Magnetic moments of MnVO4 (Imma)

The starting structure is Materials Project mp-1280622.

VASP relaxed the atoms and the lattice in PBE+U, with PBE PAW potentials (O, V_pv, Mn_pv), a 520 eV cutoff, Gaussian smearing of 0.05 eV, U = 3.25 eV on V d, U = 3.9 eV on Mn d and 5×5×5 k-points along the computed cell's own vectors. r2SCAN was run once at that geometry, with no U, from the same starting spins. The spins are collinear and spin–orbit coupling is left out, so no moment has an orbital part. An atom's moment is the part within a sphere round it, so the atoms' moments needn't add up to the cell's. In a test, such moments on V to Ni lay typically 0.2 to 0.4 μB from measured ordered moments. In a test, a search of spin orders like the one below ended with antiparallel spins for three in four known antiferromagnets, and with parallel ones for seven in eight ferromagnets.

Computing times, on virtual CPUs of a shared server
Method | k-points | Work | Runs | Total CPU time
PBE+U (VASP) | 5×5×5 | 1 cell of 12 atoms, relaxed | 8 | 1.8 h
r2SCAN (VASP) | 5×5×5 | 1 cell of 12 atoms, fixed geometry | 1 | 14 min
A total includes any relaxation, mostly from another method's geometry, and further runs for band edges, spin states, other properties or references, whose cells and meshes can differ.

The PBE+U formation energy is against the pure elements, each relaxed by the same method but with no U on V or Mn. It includes the fitted corrections of Wang et al. (2021) that the Materials Project uses: −0.687 eV for each O, −1.700 eV for each V and −1.668 eV for each Mn. In a test on known compounds, such values lay typically 0.05 eV per atom from measured enthalpies, and over 0.18 in one case of ten. It doesn't show whether the crystal is stable against other compounds.

The crystal is orthorhombic (Imma). Its 12-atom cell in extended XYZ format, in Å:
12
Lattice="-2.9243 3.1598 3.5973 2.9243 -3.1598 3.5973 2.9243 3.1598 -3.5973" pbc="T T T"
O 0 0.313 1.859
O 0 2.847 1.859
O 2.924 2.847 1.738
O 2.924 0.313 1.738
O 1.386 1.58 -0.509
O 1.538 -1.58 3.088
O 1.538 1.58 4.107
O 1.386 4.74 0.509
V 0 4.74 1.532
V 2.924 -1.58 2.065
Mn -1.462 1.58 1.799
Mn 1.462 1.58 1.799

Spin moments in μB, in the same order of atoms:
PBE+U: 0.00 0.00 0.00 0.00 0.00 0.00 0.00 0.00 0.00 0.00 3.82 −3.82
r2SCAN: 0.00 0.00 0.00 0.00 0.00 0.00 0.00 0.00 0.00 0.00 3.65 −3.65

Property | Method and value
Net spin moment of the 12-atom cell | PBE+U gives 0.00 μB, r2SCAN gives 0.00 μB
Formation energy | PBE+U gives −2.187 eV/atom
Volume | PBE+U gives 11.08 Å³ per atom

In PBE+U the state given has antiparallel spins that cancel, and a gap at the computed k-points. Its spins started with sizes of 5 μB on Mn. The crystal was first relaxed from a start with parallel spins, and two other patterns of signs were then tried at that geometry. The lower lay 25 meV per atom of Mn below the first state, so it was relaxed in its turn and is the one given. The first had parallel spins, with a net moment of 8.00 μB for this cell. An order that wasn't tried may lie lower. The relaxation kept the symmetry of the atoms and their starting spins. Any distortions of under 0.02 Å were then averaged out.